Trigonal PdCu2Zn2 from first principles

PdCu2Zn2 was modelled from PdAu2Zn2 (R-3m) by replacing Au by Cu.

Method
r2SCAN: meta-GGA DFT (VASP), gave the structure
PBEsol: plane-wave DFT (VASP), relaxed for itself
RPA@r2SCAN: random-phase approximation (VASP), at the r2SCAN geometry
PET-OMat-S: machine-learned potential, relaxed for itself

Computing times, on virtual CPUs of a shared AMD EPYC server
Method | k-points | One run
r2SCAN (VASP) | 10×10×10 | not given
PBEsol (VASP) | 10×10×10 | not given
r2SCAN+SOC (our DFT code) | 10×10×10 | 72 s on 2 CPUs
HSE06 (our DFT code) | 8×8×8 | 38 s on 4 CPUs
RPA@r2SCAN (VASP) | n/a | not given
PET-OMat-S | n/a | under 1 s on 1 CPU
One run is the wall time to compute the 5-atom cell from scratch, at fixed geometry with those k-points, plus any analysis of its bands, orbitals and charges, which differs between methods. The RPA's time for a cell covers about twenty starts of its program, on the primitive cell and several k-meshes, which count as one run.

The RPA's numerical error is about 5 meV per atom in a crystal with a clear gap and 15 in one without, or at times three times that, so it doesn't resolve smaller differences. Optical values are for the mean permittivity over polarisations, from direct transitions, broadened by 0.1 eV or more, and lack excitons, local fields and phonons. They have a k-mesh of their own (18×18×18), which can leave them a few per cent off. Free electrons have Gaussian fillings of 0.2 eV here, and an assumed damping of 0.1 eV. In tests on known metals, the reflectance of orange or red light was typically 5 points off, but up to 30 in coloured ones such as copper and gold. A good reflector's index mostly follows from the damping, and can be several times off. In tests on known crystals, the index and extinction at 193 nm were typically 0.1 off, and at times 0.6.

Properties
Property | r2SCAN | PBEsol | RPA@r2SCAN | PET-OMat-S
Formation energy (eV/atom) | −0.240 | −0.232 | −0.275 | −0.232
Volume per atom (Å³) | 13.00 | 12.81 | n/a | 13.45
Reflectance at 589 nm (%) | 77.5 | 74.0 | n/a | n/a
Refractive index at 589 nm | 0.99 | 1.09 | n/a | n/a
Extinction coefficient at 193 nm | 1.63 | 1.60 | n/a | n/a
Bulk modulus (GPa) | n/a | n/a | n/a | 125

It has no band gap in r2SCAN. It has none in HSE06 either.

Stability
At 0 K, PET-OMat-S finds no imaginary vibration in a supercell of 40 atoms.

Structure
{"space_group": "R-3m (No. 166, hexagonal axes)", "abc_angstrom": [4.14, 4.14, 13.141], "angles": [90, 90, 120], "sites": [["Zn", "6c", 0, 0, 0.403], ["Pd", "3a", 0, 0, 0], ["Cu", "6c", 0, 0, 0.2027]]}